Relaxed structures: MgGdNi4

In MgGdNi4, one Ni atom in 16 was replaced by Co, Cu or Pt. All runs used one cell of 24 atoms, in which the atoms and the lattice relaxed.

MgGdNi4 (F-43m), spin-polarized, relaxed in PBEsol (VASP):
{"group": "F-43m", "cell": {"a": 6.92}, "sites": [["Gd", "4a", 0, 0, 0], ["Mg", "4d", 0.25, 0.25, 0.75], ["Ni", "16e", 0.1239, 0.1239, 0.3761]]}

Cu substituting for Ni in MgGdNi4 (F-43m), 1 in 16, spin-polarized, relaxed in PBEsol (VASP):
{"group": "R3m", "cell": {"a": 9.811, "c": 11.985}, "sites": [["Cu", "3a", 0, 0, 0.3761], ["Gd", "3a", 0, 0, 0.9994], ["Gd", "9b", 0.1676, 0.3352, 0.3332], ["Mg", "3a", 0, 0, 0.7506], ["Mg", "9b", 0.0022, 0.5011, 0.7499], ["Ni", "9b", 0.0001, 0.5001, 0.3761], ["Ni", "9b", 0.0828, 0.1657, 0.5425], ["Ni", "9b", 0.1687, 0.0843, 0.2069], ["Ni", "18c", 0.0015, 0.2509, 0.8747]]}
